Tetragonal Zr6Co4AgAu from first principles

Zr6Co4AgAu was built from Zr3Co2Au (P4/mmm) by replacing 50% of the Au by Ag in an ordered pattern.

How was it computed?
The geometry is from r2SCAN (our DFT code, 500 eV cutoff) under symmetry constraints. Single-point runs followed with the hybrid HSE06 (our DFT code). Values from PBEsol (VASP) follow a separate relaxation.

Computing times, on virtual CPUs of a shared Intel Xeon server
Method | k-points | One run
r2SCAN (our DFT code) | 7×7×7 | 2.3 min on 1 CPU
r2SCAN (VASP) | 7×7×7 | not given
PBEsol (VASP) | 7×7×7 | not given
MS2 (VASP) | 7×7×7 | not given
TM (VASP) | 7×7×7 | not given
HSE06 (our DFT code) | 7×7×7 | 93 s on 16 CPUs
HSE12s (our DFT code) | 7×7×7 | 2.1 min on 16 CPUs
One run is the wall time to compute the 12-atom cell from scratch, at fixed geometry with those k-points, plus any analysis of its bands, orbitals and charges, which differs between methods.

The properties listed below are for a state with no moment on Co. HSE06 tends to make a metal's bands too wide and its moments too large, so a GGA is often nearer to measurement. The density of states is a broadened average over interpolated bands, and can be 20% or more from the value at the Fermi level itself.

Where are the atoms?
data_Zr6Co4AgAu
_symmetry_space_group_name_H-M 'I4/mmm'
_symmetry_Int_Tables_number 139
_cell_length_a 4.466
_cell_length_b 4.466
_cell_length_c 20.655
_cell_angle_alpha 90
_cell_angle_beta 90
_cell_angle_gamma 90
loop_
_atom_site_label
_atom_site_fract_x
_atom_site_fract_y
_atom_site_fract_z
Co1 0 0 0.3279
Co2 0 0 0.1775
Zr1 0 0.5 0.25
Zr2 0 0.5 0.0977
Ag1 0 0 0.5
Au1 0 0 0

What does the calculation predict?
Property | r2SCAN | HSE06 | PBEsol
Formation energy (eV/atom) | −0.187 | n/a | −0.303
Volume per atom (Å³) | 17.17 | n/a | 16.69
Density of states within 0.4 eV of E_F (states/eV per atom) | 1.09 | 0.87 | 1.11

It has no band gap in r2SCAN, and the states at the Fermi level are mainly Zr d and Co d. It has none in HSE06 or HSE12s either.

What is known of its stability?
At 0 K, LDA in our DFT code finds no imaginary vibration at the zone centre. Its r2SCAN energy of mixing from Zr3Co2Au and Zr3Co2Ag in the P4/mmm structure is +56 meV/atom.